Monoclinic Sr3Ca5N4F4 from first principles

This crystal was derived from Sr2NF (Fd-3m) by replacing 62.5% of the Sr by Ca in an ordered pattern.

Our DFT code relaxed the cell in r2SCAN, with our DFT code's soft PAW datasets, plane waves to 500 eV, Gaussian smearing of 0.02 eV. A copy was also relaxed with the hybrid HSE06 (our DFT code) and PBEsol (our DFT code).

Computing times, on virtual CPUs of a shared Intel Xeon server
Method | k-points | One run
r2SCAN (our DFT code) | 4×4×4 | 3.9 min on 1 CPU
PBEsol (our DFT code) | 4×4×4 | 2.4 min on 1 CPU
r2SCAN+D3(BJ)-ATM (our DFT code) | 4×4×4 | 2.3 min on 1 CPU
DD-r2SCANH (our DFT code) | 2×2×2 | 2 min on 1 CPU
HSE06 (our DFT code) | 2×2×2 | 84 s on 1 CPU
One run is the wall time to compute the 16-atom cell from scratch, at fixed geometry with those k-points, plus any analysis of its bands, orbitals and charges, which differs between methods. One run of DD-r2SCANH (our DFT code) leaves out the run for its permittivity. Semilocal runs correct the energies, forces and stresses of HSE06 (our DFT code) for a coarse k-mesh, and a single run's time leaves them out.

The HSE06 k-mesh is coarse, which can put its gap about 0.05 eV off.

The crystal is monoclinic (Cm). Its primitive cell in extended XYZ format, in Å:
16
Lattice="-0.0332 5.0506 5.1712 5.1358 0.0024 5.1358 5.1712 5.0506 -0.0332" pbc="T T T"
N 6.464 6.312 6.464
N 6.465 3.789 3.834
N 3.834 3.789 6.465
N 3.891 6.364 3.891
F 0.99 1.076 0.99
F 1.287 3.798 3.959
F 3.959 3.798 1.287
F 3.485 1.371 3.485
Sr 8.976 8.899 8.976
Sr 3.927 3.818 3.927
Sr 6.385 3.765 6.385
Ca 4.07 6.18 6.318
Ca 8.902 6.465 6.657
Ca 6.657 6.465 8.902
Ca 6.318 6.18 4.07
Ca 6.582 8.76 6.582

At 0 K, r2SCAN finds no imaginary vibration at the zone centre. Its r2SCAN energy of mixing from Sr2NF and Ca2NF in the Fd-3m structure is +22 meV/atom.

Method | Band gap (eV) | Formation energy (eV/atom) | Volume per atom (Å³) | Mean static permittivity
r2SCAN | 2.05 | −2.170 | 16.87 | 19.0
HSE06 | 2.69 | −1.976 | 17.01 | n/a
PBEsol | 1.71 | −2.021 | 16.55 | 21.9

In r2SCAN the gap is direct; the valence edge is mainly N p. SOGGA11 in the program VASP disagrees on the volume per atom, giving 18.54 Å³. The hybrid DD-r2SCANH in our DFT code disagrees on the band gap, giving 3.53 eV.